Relaxed structures: BaCaHfTiO6

Biaxial strain was applied to BaCaHfTiO6 in the (001) plane. Positive strain is tensile. The atoms and the rest of the lattice relaxed, so that the only stress is the imposed one.

BaCaHfTiO6 (I-4), -1.5% biaxial strain in the (001) plane, relaxed in LDA (VASP):
{"group": "I-4", "cell": {"a": 5.469, "c": 8.119}, "sites": [["Ba", "2a", 0, 0, 0], ["Ca", "2b", 0, 0, 0.5], ["Hf", "2c", 0, 0.5, 0.25], ["O", "4f", 0, 0.5, 0.5049], ["O", "8g", 0.1911, 0.7946, 0.7271], ["Ti", "2d", 0, 0.5, 0.75]]}

BaCaHfTiO6 (I-4), -3% biaxial strain in the (001) plane, relaxed in LDA (VASP):
{"group": "I-4", "cell": {"a": 5.386, "c": 8.214}, "sites": [["Ba", "2a", 0, 0, 0], ["Ca", "2b", 0, 0, 0.5], ["Hf", "2c", 0, 0.5, 0.25], ["O", "4f", 0, 0.5, 0.504], ["O", "8g", 0.1859, 0.7988, 0.7251], ["Ti", "2d", 0, 0.5, 0.75]]}

BaCaHfTiO6 (I-4), -4.5% biaxial strain in the (001) plane, relaxed in LDA (VASP):
{"group": "I-4", "cell": {"a": 5.303, "c": 8.321}, "sites": [["Ba", "2a", 0, 0, 0], ["Ca", "2b", 0, 0, 0.5], ["Hf", "2c", 0, 0.5, 0.25], ["O", "4f", 0, 0.5, 0.5029], ["O", "8g", 0.1808, 0.803, 0.7229], ["Ti", "2d", 0, 0.5, 0.75]]}

BaCaHfTiO6 (I-4), -4.5% biaxial strain in the (001) plane, other dimensions held, relaxed in LDA (VASP):
{"group": "I-4", "cell": {"a": 5.303, "c": 8.036}, "sites": [["Ba", "2a", 0, 0, 0], ["Ca", "2b", 0, 0, 0.5], ["Hf", "2c", 0, 0.5, 0.25], ["O", "4f", 0, 0.5, 0.5049], ["O", "8g", 0.1826, 0.802, 0.724], ["Ti", "2d", 0, 0.5, 0.75]]}
